Relaxed structures: Ga2AlPAs2

Films of Ga2AlPAs2 with (010) faces were cut to different thicknesses. Each has the bulk's composition, and bare surfaces. Indices refer to the conventional cell of the ordered crystal (Imm2). On the tetragonal axes of the simpler crystal in which Al and Ga aren't told apart, (010) is of the type {100}. The in-plane lattice was held at the bulk's, and all atoms relaxed.

Ga2AlPAs2 (Imm2), relaxed in PBE (VASP):
{"group": "Imm2", "cell": {"a": 4.008, "b": 4.01, "c": 16.947}, "sites": [["Al", "2a", 0, 0, 0.0041], ["As", "2b", 0, 0.5, 0.248], ["As", "2b", 0, 0.5, 0.9193], ["Ga", "2a", 0, 0, 0.3335], ["Ga", "2a", 0, 0, 0.6625], ["P", "2b", 0, 0.5, 0.5826]]}

The (010) surface of Ga2AlPAs2 (Imm2), 4.0 Å film, relaxed in PBE (VASP):
12
Lattice="4.008 0 0 0 16.9468 0 0 0 15.0048" pbc="T T F"
As 0 14.981 5.837
As 0 4.399 5.944
Ga 2.004 3.189 6.68
Al 0 0.162 6.983
Ga 2.004 14.259 7.067
P 0 9.613 7.285
P 2.004 1.14 7.72
Ga 0 5.785 7.938
Al 2.004 8.636 8.022
Ga 0 11.662 8.325
As 2.004 12.872 9.061
As 2.004 6.508 9.167

The (010) surface of Ga2AlPAs2 (Imm2), 6.0 Å film, relaxed in PBE (VASP):
18
Lattice="4.008 0 0 0 16.9468 0 0 0 17.0097" pbc="T T F"
As 0 4.212 6.234
P 0 9.863 6.348
As 0 15.628 6.25
Ga 2.004 2.963 6.884
Al 2.004 8.73 6.872
Ga 2.004 14.371 6.871
P 2.004 1.208 8.505
Ga 0 5.354 8.505
As 2.004 6.869 8.505
Ga 0 10.988 8.505
As 2.004 12.495 8.505
Al 0 16.782 8.505
Ga 2.004 2.963 10.126
Al 2.004 8.73 10.138
Ga 2.004 14.371 10.138
P 0 9.863 10.662
As 0 4.212 10.775
As 0 15.628 10.759

The (010) surface of Ga2AlPAs2 (Imm2), 8.0 Å film, relaxed in PBE (VASP):
24
Lattice="4.008 0 0 0 16.9468 0 0 0 19.0145" pbc="T T F"
As 0 4.138 6.224
P 0 9.899 6.303
As 0 15.668 6.261
Al 2.004 8.812 6.919
Ga 2.004 2.974 7.031
Ga 2.004 14.458 6.977
Ga 0 5.47 8.34
Ga 0 11.112 8.361
As 2.004 6.942 8.489
As 2.004 12.574 8.543
Al 0 16.857 8.451
P 2.004 1.25 8.636
P 0 9.723 10.378
As 0 4.101 10.471
As 0 15.415 10.526
Al 2.004 8.384 10.564
Ga 2.004 2.639 10.654
Ga 2.004 13.943 10.675
Ga 0 5.985 12.037
Ga 0 11.447 11.984
Al 0 0.338 12.096
P 2.004 1.425 12.711
As 2.004 7.195 12.754
As 2.004 12.612 12.791
